Relaxed structures: W4Se7Te

One point defect at a time was put into W4Se7Te: Se vacancy (site 2 of 7); W vacancy (site 2 of 4); W vacancy (site 3 of 4). The perfect cell has 36 atoms. Its lattice was held, and the atoms relaxed.

A neutral Se vacancy (site 2 of 7) in W4Se7Te (P3m1), 36-atom cell, relaxed in PBE+D3(BJ) (VASP):
{"group": "P31m", "cell": {"a": 5.727, "c": 25.824}, "sites": [["Se", "1a", 0, 0, 0.0588], ["Se", "1a", 0, 0, 0.1886], ["Se", "2b", "1/3", "2/3", 0.0588], ["Se", "2b", "1/3", "2/3", 0.1887], ["Se", "2b", "1/3", "2/3", 0.6954], ["Se", "3c", 0, 0.666, 0.4359], ["Se", "3c", 0, 0.6665, 0.9415], ["Se", "3c", 0, 0.6668, 0.3059], ["Se", "3c", 0, 0.6673, 0.8116], ["Te", "1a", 0, 0, 0.5539], ["Te", "2b", "1/3", "2/3", 0.5609], ["W", "1a", 0, 0, 0.371], ["W", "1a", 0, 0, 0.8767], ["W", "2b", "1/3", "2/3", 0.3709], ["W", "2b", "1/3", "2/3", 0.8766], ["W", "3c", 0, 0.6667, 0.1237], ["W", "3c", 0, 0.6903, 0.6323]]}

A neutral W vacancy (site 3 of 4) in W4Se7Te (P3m1), 36-atom cell, relaxed in PBE+D3(BJ) (VASP):
{"group": "P31m", "cell": {"a": 5.727, "c": 25.824}, "sites": [["Se", "1a", 0, 0, 0.3057], ["Se", "1a", 0, 0, 0.4353], ["Se", "1a", 0, 0, 0.8125], ["Se", "1a", 0, 0, 0.942], ["Se", "2b", "1/3", "2/3", 0.3053], ["Se", "2b", "1/3", "2/3", 0.4355], ["Se", "2b", "1/3", "2/3", 0.8123], ["Se", "2b", "1/3", "2/3", 0.9424], ["Se", "3c", 0, "1/3", 0.6962], ["Se", "3c", 0, 0.3357, 0.0597], ["Se", "3c", 0, 0.3364, 0.1877], ["Te", "3c", 0, 0.3333, 0.5575], ["W", "1a", 0, 0, 0.6319], ["W", "2b", "1/3", "2/3", 0.1235], ["W", "2b", "1/3", "2/3", 0.6319], ["W", "3c", 0, 0.3342, 0.8772], ["W", "3c", 0, 0.3342, 0.3705]]}
